Relaxed structures: Gd2Te3

Films of Gd2Te3 were cut with (001) or (100) faces. Each has the bulk's composition, and bare surfaces. The in-plane lattice was held at the bulk's, and all atoms relaxed.

Gd2Te3 (Pnma), spin-polarized, relaxed in PBEsol:
{"group": "Pnma", "cell": {"a": 11.928, "b": 4.279, "c": 11.617}, "sites": [["Gd", "4c", 0.0171, 0.25, 0.1874], ["Gd", "4c", 0.1962, 0.25, 0.4963], ["Te", "4c", 0.0425, 0.75, 0.377], ["Te", "4c", 0.1196, 0.25, 0.9414], ["Te", "4c", 0.2245, 0.75, 0.698]]}

Gd2Te3 (Pnma), spin-polarized, relaxed in r2SCAN:
{"group": "Pnma", "cell": {"a": 12.082, "b": 4.339, "c": 11.955}, "sites": [["Gd", "4c", 0.016, 0.25, 0.1877], ["Gd", "4c", 0.1947, 0.25, 0.4995], ["Te", "4c", 0.0439, 0.75, 0.3752], ["Te", "4c", 0.1183, 0.25, 0.9439], ["Te", "4c", 0.2239, 0.75, 0.6947]]}

The (001) surface of Gd2Te3 (Pnma), 11.6 Å film, spin-polarized, relaxed in PBEsol:
20
Lattice="11.9282 0 0 0 4.2793 0 0 0 23.4102" pbc="T T F"
Te 3.242 1.07 6.318
Gd 0.442 1.07 7.077
Te 6.52 3.209 7.12
Te 10.418 3.209 7.735
Gd 3.832 3.209 8.534
Gd 8.008 1.07 8.65
Te 1.58 1.07 9.732
Te 5.348 1.07 10.284
Te 8.598 3.209 10.9
Gd 11.653 3.209 10.924
Te 2.634 3.209 12.511
Gd 5.689 3.209 12.487
Te 11.312 1.07 13.126
Te 7.544 1.07 13.678
Gd 2.044 1.07 14.76
Gd 9.796 3.209 14.876
Te 4.454 3.209 15.675
Gd 6.406 1.07 16.333
Te 0.556 3.209 16.29
Te 9.206 1.07 17.092

The (100) surface of Gd2Te3 (Pnma), 11.9 Å film, spin-polarized, relaxed in PBEsol:
20
Lattice="4.2793 0 0 0 11.6172 0 0 0 24.3194" pbc="T T F"
Te 3.209 7.296 6.563
Te 1.07 11.016 6.919
Te 3.209 3.5 7.188
Gd 1.07 5.736 7.949
Gd 3.209 9.598 8.442
Gd 1.07 1.875 8.571
Te 1.07 8.057 10.215
Te 3.209 0.512 10.389
Te 1.07 4.223 10.712
Gd 3.209 6.272 11.67
Gd 1.07 0.464 12.649
Te 3.209 10.032 13.608
Te 1.07 6.32 13.931
Te 3.209 2.249 14.105
Gd 3.209 7.684 15.748
Gd 1.07 3.789 15.877
Gd 3.209 11.544 16.37
Te 1.07 9.309 17.131
Te 3.209 5.208 17.4
Te 1.07 1.488 17.757

The (100) surface of Gd2Te3 (Pnma), 11.9 Å film, spin-polarized, relaxed in r2SCAN:
20
Lattice="4.3383 0 0 0 11.9555 0 0 0 24.3194" pbc="T T F"
Te 3.254 7.501 6.504
Te 1.085 11.369 6.885
Te 3.254 3.575 7.103
Gd 1.085 5.89 7.84
Gd 3.254 9.882 8.359
Gd 1.085 1.946 8.529
Te 1.085 8.262 10.148
Te 3.254 0.512 10.375
Te 1.085 4.396 10.637
Gd 3.254 6.443 11.63
Gd 1.085 0.465 12.69
Te 3.254 10.374 13.682
Te 1.085 6.49 13.945
Te 3.254 2.284 14.171
Gd 3.254 7.924 15.791
Gd 1.085 3.904 15.96
Gd 3.254 11.868 16.48
Te 1.085 9.553 17.216
Te 3.254 5.392 17.434
Te 1.085 1.524 17.816
